Relaxed structures: ZnInNO

Films of ZnInNO with (100) faces were cut to different thicknesses. Each has the bulk's composition, and bare surfaces. Indices refer to the conventional cell of the ordered crystal (Pca21). The in-plane lattice was held at the bulk's, and all atoms relaxed.

ZnInNO (Pca21), relaxed in HSE06:
{"group": "Pca2_1", "cell": {"a": 5.886, "b": 6.813, "c": 5.47}, "sites": [["In", "4a", 0.0813, 0.6307, 0.0016], ["N", "4a", 0.0737, 0.6373, 0.6132], ["O", "4a", 0.0911, 0.1121, 0.6253], ["Zn", "4a", 0.0837, 0.1228, 0.0008]]}

ZnInNO (Pca21), relaxed in r2SCAN+D3(BJ)-ATM:
{"group": "Pca2_1", "cell": {"a": 5.861, "b": 6.805, "c": 5.448}, "sites": [["In", "4a", 0.0799, 0.6326, 0.0026], ["N", "4a", 0.0719, 0.6388, 0.6118], ["O", "4a", 0.0927, 0.1093, 0.6266], ["Zn", "4a", 0.0842, 0.1221, 0.0001]]}

The (100) surface of ZnInNO (Pca21), 5.9 Å film, relaxed in HSE06:
16
Lattice="6.8132 0 0 0 5.4704 0 0 0 17.0196" pbc="T T F"
N 2.611 4.838 6.287
O 0.752 1.943 6.439
Zn 0.869 0.025 6.45
In 2.555 2.842 6.569
O 6.018 4.694 6.73
Zn 5.939 2.801 6.81
In 4.232 5.468 7.416
N 4.277 2.104 7.489
N 4.277 4.839 9.531
In 4.232 2.733 9.604
Zn 5.939 0.065 10.21
O 6.018 1.959 10.29
In 2.555 0.107 10.451
Zn 0.869 2.76 10.569
O 0.752 4.678 10.58
N 2.611 2.103 10.733

The (100) surface of ZnInNO (Pca21), 5.9 Å film, relaxed in PBEsol:
16
Lattice="6.7982 0 0 0 5.4607 0 0 0 17.0196" pbc="T T F"
N 2.613 4.855 6.216
Zn 0.883 0.009 6.518
O 0.738 1.923 6.49
In 2.539 2.853 6.563
O 6.025 4.678 6.8
Zn 5.931 2.786 6.884
In 4.208 0 7.412
N 4.257 2.108 7.496
N 4.257 4.838 9.524
In 4.208 2.73 9.608
Zn 5.931 0.056 10.136
O 6.025 1.948 10.219
In 2.539 0.122 10.457
Zn 0.883 2.739 10.502
O 0.738 4.653 10.529
N 2.613 2.124 10.804

The (100) surface of ZnInNO (Pca21), 5.9 Å film, relaxed in r2SCAN:
16
Lattice="6.8178 0 0 0 5.4635 0 0 0 17.0196" pbc="T T F"
N 2.617 4.858 6.219
Zn 0.882 0.01 6.518
O 0.744 1.928 6.509
In 2.55 2.849 6.54
O 6.045 4.681 6.827
Zn 5.951 2.785 6.895
In 4.219 5.463 7.409
N 4.262 2.111 7.493
N 4.262 4.843 9.527
In 4.219 2.731 9.61
Zn 5.951 0.053 10.124
O 6.045 1.95 10.193
In 2.55 0.117 10.48
Zn 0.882 2.742 10.502
O 0.744 4.659 10.511
N 2.617 2.126 10.801

The (100) surface of ZnInNO (Pca21), 5.9 Å film, relaxed in r2SCAN+D3(BJ)-ATM:
16
Lattice="6.8049 0 0 0 5.448 0 0 0 17.0196" pbc="T T F"
N 2.616 4.853 6.181
O 0.744 1.921 6.535
In 2.546 2.845 6.513
Zn 0.887 0.006 6.55
O 6.051 4.669 6.926
Zn 5.946 2.769 6.959
In 4.194 5.446 7.411
N 4.235 2.106 7.494
N 4.235 4.83 9.526
In 4.194 2.722 9.609
Zn 5.946 0.045 10.061
O 6.051 1.944 10.094
In 2.546 0.121 10.506
Zn 0.887 2.73 10.469
O 0.744 4.645 10.485
N 2.616 2.129 10.838

The (100) surface of ZnInNO (Pca21), 8.8 Å film, relaxed in HSE06:
24
Lattice="6.8132 0 0 0 5.4704 0 0 0 19.9506" pbc="T T F"
N 2.483 4.881 6.477
O 6.056 4.718 6.658
In 2.533 2.879 6.755
Zn 5.983 2.866 6.943
Zn 0.871 5.447 7.382
In 4.272 5.437 7.401
N 4.319 2.071 7.47
O 0.802 2.016 7.568
O 0.778 4.737 9.459
N 4.334 4.817 9.494
Zn 0.842 2.71 9.594
In 4.282 2.699 9.561
In 2.531 5.434 10.39
Zn 5.971 5.445 10.356
O 6.035 2.001 10.492
N 2.479 2.082 10.456
O 6.011 4.751 12.383
In 2.542 2.702 12.55
N 2.494 4.806 12.481
Zn 5.942 2.712 12.568
Zn 0.83 0.131 13.008
In 4.28 0.144 13.196
O 0.757 1.982 13.292
N 4.33 2.146 13.473

The (100) surface of ZnInNO (Pca21), 8.8 Å film, relaxed in PBEsol:
24
Lattice="6.7982 0 0 0 5.4607 0 0 0 19.9506" pbc="T T F"
N 2.466 4.89 6.481
O 6.066 4.711 6.641
In 2.517 2.877 6.773
Zn 5.97 2.877 6.985
Zn 0.875 5.432 7.416
In 4.273 5.422 7.401
N 4.318 2.066 7.476
O 0.785 1.995 7.601
O 0.759 4.722 9.441
N 4.339 4.812 9.498
Zn 0.84 2.706 9.586
In 4.278 2.689 9.571
In 2.521 5.419 10.38
Zn 5.959 5.436 10.365
O 6.039 1.992 10.51
N 2.459 2.081 10.452
O 6.013 4.725 12.35
In 2.525 2.691 12.549
Zn 5.923 2.702 12.534
N 2.48 4.796 12.475
Zn 0.828 0.146 12.966
In 4.281 0.147 13.178
O 0.732 1.981 13.309
N 4.332 2.16 13.469

The (100) surface of ZnInNO (Pca21), 8.8 Å film, relaxed in r2SCAN:
24
Lattice="6.8178 0 0 0 5.4635 0 0 0 19.9506" pbc="T T F"
N 2.472 4.89 6.485
In 2.523 2.87 6.741
O 6.081 4.708 6.658
Zn 5.992 2.864 6.966
Zn 0.875 5.437 7.417
In 4.285 5.425 7.394
N 4.326 2.072 7.465
O 0.794 2.004 7.595
O 0.767 4.73 9.451
N 4.347 4.82 9.497
Zn 0.841 2.708 9.587
In 4.288 2.694 9.564
In 2.529 5.426 10.387
Zn 5.977 5.44 10.363
O 6.051 1.998 10.5
N 2.47 2.088 10.453
O 6.023 4.735 12.356
Zn 5.943 2.705 12.534
N 2.492 4.804 12.486
In 2.533 2.693 12.556
Zn 0.826 0.132 12.985
In 4.295 0.138 13.209
O 0.737 1.976 13.292
N 4.346 2.158 13.466

The (100) surface of ZnInNO (Pca21), 8.8 Å film, relaxed in r2SCAN+D3(BJ)-ATM:
24
Lattice="6.8049 0 0 0 5.448 0 0 0 19.9506" pbc="T T F"
N 2.466 4.879 6.484
In 2.517 2.86 6.741
O 6.072 4.697 6.655
Zn 5.982 2.855 6.97
Zn 0.874 5.42 7.426
In 4.278 5.408 7.396
N 4.318 2.067 7.47
O 0.794 1.998 7.604
O 0.764 4.718 9.448
N 4.34 4.807 9.496
Zn 0.839 2.701 9.587
In 4.28 2.684 9.565
In 2.525 5.408 10.386
Zn 5.965 5.425 10.364
O 6.041 1.994 10.503
N 2.465 2.083 10.454
O 6.011 4.722 12.347
Zn 5.931 2.696 12.524
N 2.487 4.791 12.481
In 2.527 2.684 12.554
Zn 0.823 0.131 12.98
In 4.288 0.136 13.21
O 0.733 1.973 13.296
N 4.339 2.155 13.467

The (100) surface of ZnInNO (Pca21), 11.7 Å film, relaxed in HSE06:
32
Lattice="6.8132 0 0 0 5.4704 0 0 0 22.8815" pbc="T T F"
N 2.482 4.893 6.483
O 6.05 4.729 6.65
In 2.533 2.888 6.741
Zn 5.978 2.878 6.922
Zn 0.866 5.447 7.395
In 4.271 5.442 7.417
N 4.318 2.079 7.465
O 0.797 2.027 7.556
O 0.766 4.749 9.441
Zn 0.836 2.73 9.55
In 4.282 2.714 9.545
N 4.332 4.833 9.509
N 2.467 2.083 10.422
In 2.513 5.43 10.416
Zn 5.972 5.428 10.419
O 6.041 2.02 10.506
O 6.041 4.756 12.375
In 2.513 2.694 12.465
Zn 5.972 2.693 12.462
N 2.467 4.818 12.459
In 4.282 5.449 13.337
Zn 0.836 5.465 13.332
O 0.766 2.014 13.441
N 4.332 2.098 13.372
O 0.797 4.762 15.326
N 4.318 4.815 15.416
Zn 0.866 2.712 15.486
In 4.271 2.707 15.464
Zn 5.978 0.143 15.96
In 2.533 0.153 16.141
O 6.05 1.994 16.232
N 2.482 2.158 16.399

The (100) surface of ZnInNO (Pca21), 11.7 Å film, relaxed in PBEsol:
32
Lattice="6.7982 0 0 0 5.4607 0 0 0 22.8815" pbc="T T F"
N 2.467 4.903 6.492
O 6.057 4.724 6.638
In 2.518 2.887 6.766
Zn 5.964 2.889 6.972
Zn 0.869 5.435 7.425
In 4.272 5.428 7.428
N 4.318 2.075 7.479
O 0.78 2.006 7.589
O 0.743 4.735 9.429
N 4.335 4.829 9.525
Zn 0.833 2.727 9.55
In 4.279 2.704 9.564
N 2.446 2.081 10.422
In 2.496 5.415 10.412
Zn 5.96 5.422 10.429
O 6.047 2.005 10.522
O 6.047 4.735 12.359
In 2.496 2.685 12.47
Zn 5.96 2.691 12.453
N 2.446 4.811 12.46
In 4.279 5.434 13.318
Zn 0.833 5.457 13.331
N 4.335 2.098 13.357
O 0.743 2.005 13.453
O 0.78 4.736 15.292
N 4.318 4.805 15.402
Zn 0.869 2.705 15.457
In 4.272 2.697 15.453
Zn 5.964 0.159 15.909
In 2.518 0.157 16.116
O 6.057 1.994 16.244
N 2.467 2.173 16.39

The (100) surface of ZnInNO (Pca21), 11.7 Å film, relaxed in r2SCAN:
32
Lattice="6.8178 0 0 0 5.4635 0 0 0 22.8815" pbc="T T F"
N 2.474 4.9 6.495
O 6.072 4.72 6.648
In 2.525 2.878 6.733
Zn 5.986 2.876 6.948
Zn 0.868 5.439 7.421
In 4.285 5.43 7.419
N 4.327 2.08 7.467
O 0.788 2.013 7.579
O 0.749 4.741 9.433
Zn 0.833 2.728 9.546
N 4.345 4.835 9.522
In 4.292 2.707 9.556
N 2.456 2.088 10.418
In 2.504 5.421 10.411
Zn 5.979 5.426 10.427
O 6.06 2.012 10.516
O 6.06 4.744 12.366
In 2.504 2.689 12.47
Zn 5.979 2.694 12.454
N 2.456 4.82 12.464
In 4.292 5.439 13.326
Zn 0.833 5.46 13.336
O 0.749 2.009 13.449
N 4.345 2.104 13.36
O 0.788 4.745 15.302
N 4.327 4.812 15.415
Zn 0.868 2.707 15.46
In 4.285 2.699 15.463
Zn 5.986 0.144 15.934
In 2.525 0.146 16.148
O 6.072 1.988 16.233
N 2.474 2.169 16.387

The (100) surface of ZnInNO (Pca21), 11.7 Å film, relaxed in r2SCAN+D3(BJ)-ATM:
32
Lattice="6.8049 0 0 0 5.448 0 0 0 22.8815" pbc="T T F"
N 2.469 4.89 6.497
O 6.062 4.709 6.648
In 2.519 2.868 6.736
Zn 5.975 2.867 6.954
Zn 0.867 5.423 7.431
In 4.278 5.413 7.425
N 4.318 2.075 7.475
O 0.787 2.007 7.59
O 0.746 4.728 9.433
Zn 0.83 2.72 9.548
N 4.337 4.823 9.526
In 4.284 2.698 9.561
N 2.45 2.082 10.42
In 2.497 5.404 10.412
Zn 5.968 5.411 10.43
O 6.05 2.006 10.52
O 6.05 4.73 12.362
In 2.497 2.68 12.47
Zn 5.968 2.687 12.451
N 2.45 4.807 12.461
Zn 0.83 5.444 13.333
In 4.284 5.422 13.321
O 0.746 2.004 13.449
N 4.337 2.099 13.356
O 0.787 4.731 15.292
N 4.318 4.799 15.406
Zn 0.867 2.699 15.45
In 4.278 2.689 15.456
Zn 5.975 0.143 15.927
In 2.519 0.144 16.146
O 6.062 1.985 16.233
N 2.469 2.166 16.385

The (100) surface of ZnInNO (Pca21), 14.7 Å film, relaxed in HSE06:
40
Lattice="6.8132 0 0 0 5.4704 0 0 0 25.8124" pbc="T T F"
N 2.483 4.9 6.474
O 6.05 4.735 6.65
In 2.534 2.895 6.728
Zn 5.978 2.883 6.917
In 4.269 5.447 7.416
Zn 0.869 5.451 7.394
O 0.799 2.034 7.548
N 4.317 2.085 7.458
O 0.771 4.756 9.435
Zn 0.84 2.737 9.536
In 4.28 2.72 9.536
N 4.33 4.84 9.508
N 2.466 2.087 10.419
In 2.513 5.433 10.429
Zn 5.975 5.429 10.418
O 6.043 2.027 10.493
Zn 5.979 2.71 12.427
O 6.053 4.76 12.36
In 2.513 2.705 12.453
N 2.469 4.828 12.471
N 4.344 2.093 13.342
Zn 0.835 5.446 13.385
In 4.3 5.44 13.359
O 0.76 2.025 13.453
O 0.77 4.762 15.319
Zn 0.838 2.694 15.394
In 4.3 2.698 15.384
N 4.347 4.822 15.393
Zn 5.973 0.002 16.276
N 2.483 2.105 16.305
In 2.533 5.456 16.277
O 6.042 2.021 16.378
O 6.014 4.769 18.264
In 2.544 2.712 18.396
Zn 5.945 2.716 18.419
N 2.496 4.82 18.354
Zn 0.835 0.148 18.896
In 4.279 0.159 19.084
O 0.763 2 19.163
N 4.331 2.165 19.338

The (100) surface of ZnInNO (Pca21), 14.7 Å film, relaxed in PBEsol:
40
Lattice="6.7982 0 0 0 5.4607 0 0 0 25.8124" pbc="T T F"
N 2.468 4.911 6.488
O 6.056 4.73 6.645
In 2.519 2.895 6.759
Zn 5.964 2.895 6.974
Zn 0.871 5.44 7.429
In 4.269 5.433 7.434
N 4.316 2.081 7.478
O 0.783 2.012 7.587
O 0.751 4.743 9.429
Zn 0.837 2.735 9.544
N 4.332 4.836 9.531
In 4.276 2.711 9.561
N 2.445 2.086 10.425
In 2.497 5.419 10.434
Zn 5.963 5.424 10.431
O 6.049 2.011 10.513
O 6.062 4.741 12.348
Zn 5.966 2.71 12.424
In 2.495 2.696 12.466
N 2.452 4.823 12.483
N 4.346 2.093 13.329
In 4.303 5.427 13.347
Zn 0.832 5.44 13.389
O 0.736 2.011 13.464
O 0.749 4.741 15.3
Zn 0.835 2.693 15.382
In 4.301 2.688 15.379
N 4.353 4.816 15.387
Zn 5.961 0.005 16.269
N 2.467 2.106 16.282
In 2.522 5.441 16.251
O 6.047 2.012 16.383
O 6.016 4.743 18.226
N 2.482 4.811 18.334
In 2.529 2.703 18.378
Zn 5.927 2.71 18.383
Zn 0.834 0.164 18.839
In 4.279 0.164 19.053
O 0.742 2 19.167
N 4.33 2.18 19.324

The (100) surface of ZnInNO (Pca21), 14.7 Å film, relaxed in r2SCAN:
40
Lattice="6.8178 0 0 0 5.4635 0 0 0 25.8124" pbc="T T F"
N 2.475 4.907 6.487
In 2.526 2.885 6.723
O 6.071 4.725 6.654
Zn 5.985 2.88 6.947
Zn 0.87 5.443 7.421
In 4.282 5.435 7.422
N 4.325 2.085 7.464
O 0.791 2.019 7.574
O 0.757 4.747 9.429
Zn 0.837 2.735 9.535
N 4.341 4.842 9.524
In 4.288 2.714 9.551
N 2.454 2.092 10.42
In 2.503 5.424 10.43
Zn 5.983 5.427 10.425
O 6.062 2.018 10.503
O 6.076 4.749 12.35
Zn 5.988 2.711 12.421
In 2.501 2.7 12.464
N 2.46 4.831 12.484
N 4.357 2.099 13.328
In 4.317 5.431 13.348
Zn 0.83 5.443 13.391
O 0.741 2.017 13.463
O 0.755 4.75 15.31
Zn 0.835 2.695 15.388
In 4.315 2.692 15.382
N 4.363 4.824 15.393
Zn 5.981 0.004 16.277
N 2.477 2.11 16.288
In 2.53 5.445 16.262
O 6.061 2.016 16.383
O 6.026 4.751 18.238
N 2.493 4.817 18.348
In 2.536 2.703 18.391
Zn 5.947 2.711 18.391
Zn 0.832 0.148 18.865
In 4.292 0.153 19.09
O 0.747 1.993 19.159
N 4.343 2.176 19.325

The (100) surface of ZnInNO (Pca21), 14.7 Å film, relaxed in r2SCAN+D3(BJ)-ATM:
40
Lattice="6.8049 0 0 0 5.448 0 0 0 25.8124" pbc="T T F"
N 2.469 4.897 6.492
In 2.52 2.875 6.728
O 6.061 4.714 6.657
Zn 5.975 2.872 6.958
Zn 0.869 5.427 7.435
In 4.274 5.418 7.432
N 4.316 2.081 7.476
O 0.79 2.013 7.587
O 0.753 4.735 9.432
Zn 0.835 2.727 9.541
N 4.333 4.829 9.532
In 4.279 2.704 9.559
N 2.448 2.087 10.426
In 2.496 5.407 10.435
Zn 5.972 5.413 10.43
O 6.052 2.012 10.509
O 6.068 4.735 12.348
Zn 5.977 2.704 12.42
In 2.494 2.69 12.468
N 2.455 4.818 12.486
N 4.35 2.094 13.326
In 4.31 5.414 13.344
Zn 0.828 5.428 13.392
O 0.737 2.011 13.464
O 0.752 4.736 15.304
Zn 0.833 2.689 15.383
In 4.309 2.683 15.377
N 4.357 4.811 15.386
Zn 5.97 0.003 16.272
N 2.472 2.105 16.28
In 2.526 5.428 16.253
O 6.051 2.011 16.38
O 6.015 4.737 18.225
N 2.489 4.805 18.337
In 2.531 2.694 18.381
Zn 5.935 2.703 18.378
Zn 0.83 0.148 18.855
In 4.285 0.151 19.084
O 0.744 1.99 19.155
N 4.336 2.173 19.32
